Relaxed structures: MoN

In MoN, a fraction x of the Mo atoms was replaced by V. Every composition used one cell of 6 atoms with 3 of these sites, and the atoms and the lattice relaxed.

VMo2N3 (R32), relaxed in r2SCAN (VASP):
{"group": "R32", "cell": {"a": 4.898, "c": 8.321}, "sites": [["Mo", "6c", 0, 0, 0.332], ["N", "9e", 0, 0.3383, 0.5], ["V", "3a", 0, 0, 0]]}

VMo2N3 (R32), relaxed in PBEsol (VASP):
{"group": "R32", "cell": {"a": 4.865, "c": 8.269}, "sites": [["Mo", "6c", 0, 0, 0.3321], ["N", "9e", 0, 0.3383, 0.5], ["V", "3a", 0, 0, 0]]}

VMo2N3 (R32), relaxed in LDA (Quantum ESPRESSO):
{"group": "R32", "cell": {"a": 4.834, "c": 8.212}, "sites": [["Mo", "6c", 0, 0, 0.3321], ["N", "9e", 0, 0.3384, 0.5], ["V", "3a", 0, 0, 0]]}

VMo2N3 (R32), relaxed in OFR2 (VASP):
{"group": "R32", "cell": {"a": 4.884, "c": 8.306}, "sites": [["Mo", "6c", 0, 0, 0.3321], ["N", "9e", 0, 0.3386, 0.5], ["V", "3a", 0, 0, 0]]}

VMo2N3 (R32), relaxed in revTPSS (VASP):
{"group": "R32", "cell": {"a": 4.89, "c": 8.348}, "sites": [["Mo", "6c", 0, 0, 0.3323], ["N", "9e", 0, 0.3387, 0.5], ["V", "3a", 0, 0, 0]]}

V2MoN3 (R32), relaxed in PBEsol (VASP):
{"group": "R32", "cell": {"a": 4.792, "c": 8.046}, "sites": [["Mo", "3b", 0, 0, 0.5], ["N", "9d", 0, 0.328, 0], ["V", "6c", 0, 0, 0.1654]]}

V2MoN3 (R32), relaxed in OFR2 (VASP):
{"group": "R32", "cell": {"a": 4.811, "c": 8.082}, "sites": [["Mo", "3b", 0, 0, 0.5], ["N", "9d", 0, 0.3278, 0], ["V", "6c", 0, 0, 0.1653]]}

VN (P-6m2), relaxed in OFR2 (VASP):
{"group": "P-6m2", "cell": {"a": 2.723, "c": 2.634}, "sites": [["N", "1d", "1/3", "2/3", 0.5], ["V", "1a", 0, 0, 0]]}
